Relaxed structures: AlBAs2

In AlBAs2, one B atom in 7 was replaced by Si, Zn or Ge. All runs used one cell of 28 atoms, in which the atoms and the lattice relaxed.

Si substituting for B in AlBAs2 (R3m), 1 in 7, relaxed in PBE (VASP):
{"group": "R3", "cell": {"a": 9.998, "c": 18.752}, "sites": [["Al", "3a", 0, 0, 0.1421], ["Al", "9b", 0.0492, 0.8074, 0.81], ["Al", "9b", 0.1388, 0.4217, 0.1415], ["As", "3a", 0, 0, 0.0083], ["As", "3a", 0, 0, 0.519], ["As", "9b", 0.0469, 0.8109, 0.1972], ["As", "9b", 0.0542, 0.7874, 0.6779], ["As", "9b", 0.14, 0.4289, 0.0091], ["As", "9b", 0.1442, 0.4293, 0.5278], ["B", "9b", 0.0399, 0.8096, 0.3086], ["B", "9b", 0.1463, 0.4363, 0.6396], ["Si", "3a", 0, 0, 0.6453]]}

Zn substituting for B in AlBAs2 (R3m), 1 in 7, relaxed in PBE (VASP):
{"group": "R3", "cell": {"a": 9.897, "c": 18.958}, "sites": [["Al", "3a", 0, 0, 0.8587], ["Al", "9b", 0.0494, 0.2421, 0.5271], ["Al", "9b", 0.1383, 0.7174, 0.859], ["As", "3a", 0, 0, 0.4809], ["As", "3a", 0, 0, 0.9922], ["As", "9b", 0.0429, 0.2392, 0.6578], ["As", "9b", 0.0488, 0.2367, 0.1382], ["As", "9b", 0.1211, 0.7213, 0.9884], ["As", "9b", 0.1451, 0.7153, 0.467], ["B", "9b", 0.0455, 0.231, 0.0272], ["B", "9b", 0.1401, 0.7051, 0.3569], ["Zn", "3a", 0, 0, 0.3535]]}

Ge substituting for B in AlBAs2 (R3m), 1 in 7, relaxed in PBE (VASP):
{"group": "R3", "cell": {"a": 10.035, "c": 18.763}, "sites": [["Al", "3a", 0, 0, 0.8576], ["Al", "9b", 0.0509, 0.246, 0.5252], ["Al", "9b", 0.1394, 0.7168, 0.8566], ["As", "3a", 0, 0, 0.485], ["As", "3a", 0, 0, 0.992], ["As", "9b", 0.0428, 0.2381, 0.6575], ["As", "9b", 0.0486, 0.2368, 0.1396], ["As", "9b", 0.1136, 0.7233, 0.988], ["As", "9b", 0.1448, 0.7137, 0.4687], ["B", "9b", 0.0436, 0.2287, 0.0275], ["B", "9b", 0.1413, 0.7033, 0.3574], ["Ge", "3a", 0, 0, 0.3538]]}
